Ca3Ag2In (P4/mmm)

Ca3Ag2In was modelled from Ca3Ag2Ga (P4/mmm) by replacing Ga by In.

r2SCAN: meta-GGA DFT (our DFT code), gave the structure
HSE06: hybrid DFT (our DFT code), relaxed for itself
PBEsol: plane-wave DFT (our DFT code), relaxed for itself
PET-OMat-S: machine-learned potential, relaxed for itself

Computing times, on virtual CPUs of a shared AMD EPYC server
Method | k-points | One run
r2SCAN (our DFT code) | 10×10×3 | 33 s on 1 CPU
PBEsol (our DFT code) | 10×10×3 | 20 s on 1 CPU
revTPSS (VASP) | 10×10×3 | not given
rMS-RPBEl (VASP) | 10×10×3 | not given
HSE06 (our DFT code) | 8×8×3 | 34 s on 4 CPUs
HISS (our DFT code) | 8×8×3 | 63 s on 4 CPUs
PET-OMat-S | n/a | under 1 s on 1 CPU
One run is the wall time to compute the 6-atom cell from scratch, at fixed geometry with those k-points, plus any analysis of its bands, orbitals and charges, which differs between methods.

HSE06 tends to make a metal's bands too wide and its moments too large, so a GGA is often nearer to measurement. The density of states is a broadened average over interpolated bands, and can be 20% or more from the value at the Fermi level itself.

data_Ca3Ag2In
_symmetry_space_group_name_H-M 'P4/mmm'
_symmetry_Int_Tables_number 123
_cell_length_a 3.665
_cell_length_b 3.665
_cell_length_c 11.65
_cell_angle_alpha 90
_cell_angle_beta 90
_cell_angle_gamma 90
loop_
_atom_site_label
_atom_site_fract_x
_atom_site_fract_y
_atom_site_fract_z
Ca1 0 0 0
Ca2 0 0 0.3204
In1 0.5 0.5 0.5
Ag1 0.5 0.5 0.1609

Property | r2SCAN | HSE06 | PBEsol | PET-OMat-S
Formation energy (eV/atom) | −0.382 | −0.335 | −0.363 | −0.379
Volume per atom (Å³) | 26.08 | 27.21 | 25.18 | 26.76
Bulk modulus (GPa) | 40 | 35 | 41 | 35
Density of states at E_F (states/eV per atom) | 0.63 | 0.59 | 0.67 | n/a
Shear modulus (GPa) | 21 | n/a | 22 | 18
Debye temperature from elasticity (K) | 236 | n/a | 236 | 219
Highest phonon at Γ (cm⁻¹) | n/a | 177 | 180 | 162

It has no band gap in r2SCAN, and the states at the Fermi level are mainly Ca d, In p and Ca s. It has none in HSE06 or HISS either. With 13×13×4 k-points in place of 10×10×3, r2SCAN gives a shear modulus of 24 GPa and a Debye temperature from elasticity of 247 K.

At 0 K, PBEsol finds no imaginary vibration at the zone centre.